Computed properties of VNiP (F-43m)

VNiP was modelled from VNiSb (F-43m) by replacing Sb by P.

PBEsol: plane-wave DFT (VASP), gave the structure
SevenNet-l3i5: machine-learned potential, relaxed for itself
r2SCAN: meta-GGA DFT (VASP), relaxed for itself
PBE: plane-wave DFT (GPAW), relaxed for itself

Computing times, on virtual CPUs of a shared server
Method | k-points | One run
PBEsol (VASP) | 12×12×12 | not given
PBE (GPAW) | 12×12×12 | 1.7 min on 2 CPUs
r2SCAN (VASP) | 12×12×12 | not given
SevenNet-l3i5 | n/a | under 1 s on 1 CPU
One run is the wall time to compute the 3-atom cell from scratch, at fixed geometry with those k-points, plus any analysis of its bands, orbitals and charges, which differs between methods.

The density of states is a broadened average over interpolated bands, and can be 20% or more from the value at the Fermi level itself. The formation energy's elemental references include orthorhombic P. Bulk VNiP was computed with parallel spins. At its relaxed geometry under PBEsol, the lower of two antiparallel starts ends about 105 meV per magnetic atom higher, and no other order was tried.

Property | Method and value
Formation energy (eV/atom) | PBEsol gives −0.355, SevenNet-l3i5 gives −0.377, PBE gives −0.322
Spin moment per atom (μB) | PBEsol gives 0.58, r2SCAN gives 0.67, PBE gives 0.61
Volume per atom (Å³) | PBEsol gives 12.97, SevenNet-l3i5 gives 13.05, r2SCAN gives 13.30, PBE gives 13.54
Bulk modulus (GPa) | PBEsol gives 180
Density of states at E_F (states/eV per atom) | PBEsol gives 0.88, r2SCAN gives 0.65, PBE gives 0.88
Shear modulus (GPa) | PBEsol gives 39
Debye temperature from elasticity (K) | PBEsol gives 364

It has no band gap in PBEsol, and the states at the Fermi level are mainly V d and Ni d.

At 0 K, PBEsol finds no imaginary vibration at the zone centre, though SevenNet-l3i5 finds almost no stiffness against one strain.

The crystal is cubic (F-43m). Its primitive cell in extended XYZ format, in Å:
3
Lattice="0 2.6899 2.6899 2.6899 0 2.6899 2.6899 2.6899 0" pbc="T T T"
V 0 0 0
Ni 4.035 4.035 4.035
P 2.69 2.69 2.69